Relaxed structures: Na4AgCuP2

In Na4AgCuP2, one Cu atom in 4 was replaced by Mg, Zn or Hg. All runs used one cell of 32 atoms, in which the atoms and the lattice relaxed.

Na4AgCuP2 (C2/m), relaxed in r2SCAN (VASP):
{"group": "C2/m", "cell": {"a": 7.038, "b": 8.611, "c": 5.367, "beta": 92.19}, "sites": [["Ag", "2c", 0, 0, 0.5], ["Cu", "2a", 0, 0, 0], ["Na", "8j", 0.1413, 0.3252, 0.2474], ["P", "4i", 0.2303, 0.5, 0.7686]]}

Na4AgCuP2 (C2/m), relaxed in PBEsol (VASP):
{"group": "C2/m", "cell": {"a": 6.982, "b": 8.636, "c": 5.359, "beta": 91.93}, "sites": [["Ag", "2c", 0, 0, 0.5], ["Cu", "2a", 0, 0, 0], ["Na", "8j", 0.1418, 0.3248, 0.248], ["P", "4i", 0.2299, 0.5, 0.7681]]}

Mg substituting for Cu in Na4AgCuP2 (C2/m), 1 in 4, relaxed in r2SCAN (VASP):
{"group": "C2/m", "cell": {"a": 10.82, "b": 17.28, "c": 8.808, "beta": 126.42}, "sites": [["Ag", "4h", 0, 0.2513, 0.5], ["Ag", "4i", 0.2495, 0.5, 0.0029], ["Cu", "2b", 0, 0.5, 0], ["Cu", "4f", 0.25, 0.25, 0.5], ["Mg", "2a", 0, 0, 0], ["Na", "8j", 0.0541, 0.1672, 0.8502], ["Na", "8j", 0.0542, 0.3381, 0.8596], ["Na", "8j", 0.1898, 0.4116, 0.6298], ["Na", "8j", 0.1997, 0.0879, 0.6453], ["P", "4i", 0.0147, 0, 0.285], ["P", "4i", 0.0171, 0.5, 0.266], ["P", "8j", 0.2304, 0.2486, 0.2321]]}

Mg substituting for Cu in Na4AgCuP2 (C2/m), 1 in 4, relaxed in PBEsol (VASP):
{"group": "C2/m", "cell": {"a": 10.802, "b": 17.316, "c": 8.78, "beta": 126.7}, "sites": [["Ag", "4h", 0, 0.2515, 0.5], ["Ag", "4i", 0.2496, 0.5, 0.0042], ["Cu", "2b", 0, 0.5, 0], ["Cu", "4f", 0.25, 0.25, 0.5], ["Mg", "2a", 0, 0, 0], ["Na", "8j", 0.0531, 0.1664, 0.849], ["Na", "8j", 0.0551, 0.3384, 0.8605], ["Na", "8j", 0.1901, 0.4115, 0.6307], ["Na", "8j", 0.2008, 0.0887, 0.6464], ["P", "4i", 0.0146, 0, 0.2871], ["P", "4i", 0.0168, 0.5, 0.2662], ["P", "8j", 0.2305, 0.2483, 0.2318]]}

Zn substituting for Cu in Na4AgCuP2 (C2/m), 1 in 4, relaxed in r2SCAN (VASP):
{"group": "C2/m", "cell": {"a": 10.787, "b": 17.259, "c": 8.692, "beta": 126.19}, "sites": [["Ag", "4h", 0, 0.2503, 0.5], ["Ag", "4i", 0.2495, 0.5, 0.0003], ["Cu", "2b", 0, 0.5, 0], ["Cu", "4f", 0.25, 0.25, 0.5], ["Na", "8j", 0.0535, 0.166, 0.8541], ["Na", "8j", 0.0538, 0.3376, 0.8592], ["Na", "8j", 0.1923, 0.412, 0.6371], ["Na", "8j", 0.203, 0.0881, 0.6465], ["P", "4i", 0.0177, 0.5, 0.2692], ["P", "4i", 0.0183, 0, 0.2734], ["P", "8j", 0.231, 0.2494, 0.23], ["Zn", "2a", 0, 0, 0]]}

Zn substituting for Cu in Na4AgCuP2 (C2/m), 1 in 4, relaxed in PBEsol (VASP):
{"group": "C2/m", "cell": {"a": 10.757, "b": 17.309, "c": 8.667, "beta": 126.42}, "sites": [["Ag", "4h", 0, 0.2503, 0.5], ["Ag", "4i", 0.2496, 0.5, 0.0005], ["Cu", "2b", 0, 0.5, 0], ["Cu", "4f", 0.25, 0.25, 0.5], ["Na", "8j", 0.0529, 0.1654, 0.8538], ["Na", "8j", 0.054, 0.3378, 0.8589], ["Na", "8j", 0.1926, 0.4118, 0.638], ["Na", "8j", 0.2034, 0.0888, 0.6476], ["P", "4i", 0.0177, 0.5, 0.2696], ["P", "4i", 0.0182, 0, 0.2748], ["P", "8j", 0.2311, 0.2492, 0.2297], ["Zn", "2a", 0, 0, 0]]}

Hg substituting for Cu in Na4AgCuP2 (C2/m), 1 in 4, relaxed in r2SCAN (VASP):
{"group": "C2/m", "cell": {"a": 10.944, "b": 17.277, "c": 8.753, "beta": 126.78}, "sites": [["Ag", "4h", 0, 0.2513, 0.5], ["Ag", "4i", 0.2434, 0.5, 0.0064], ["Cu", "2b", 0, 0.5, 0], ["Cu", "4f", 0.25, 0.25, 0.5], ["Hg", "2a", 0, 0, 0], ["Na", "8j", 0.0527, 0.1658, 0.8516], ["Na", "8j", 0.0546, 0.3376, 0.8603], ["Na", "8j", 0.1907, 0.412, 0.637], ["Na", "8j", 0.2053, 0.0897, 0.6466], ["P", "4i", 0.0105, 0, 0.2864], ["P", "4i", 0.0201, 0.5, 0.2699], ["P", "8j", 0.2309, 0.2482, 0.2312]]}

Hg substituting for Cu in Na4AgCuP2 (C2/m), 1 in 4, relaxed in PBEsol (VASP):
{"group": "C2/m", "cell": {"a": 10.91, "b": 17.325, "c": 8.726, "beta": 126.99}, "sites": [["Ag", "4h", 0, 0.2512, 0.5], ["Ag", "4i", 0.2433, 0.5, 0.0056], ["Cu", "2b", 0, 0.5, 0], ["Cu", "4f", 0.25, 0.25, 0.5], ["Hg", "2a", 0, 0, 0], ["Na", "8j", 0.0531, 0.1651, 0.852], ["Na", "8j", 0.0537, 0.3376, 0.8594], ["Na", "8j", 0.1911, 0.4118, 0.6376], ["Na", "8j", 0.205, 0.09, 0.6471], ["P", "4i", 0.0099, 0, 0.2871], ["P", "4i", 0.0206, 0.5, 0.2706], ["P", "8j", 0.2311, 0.2482, 0.231]]}
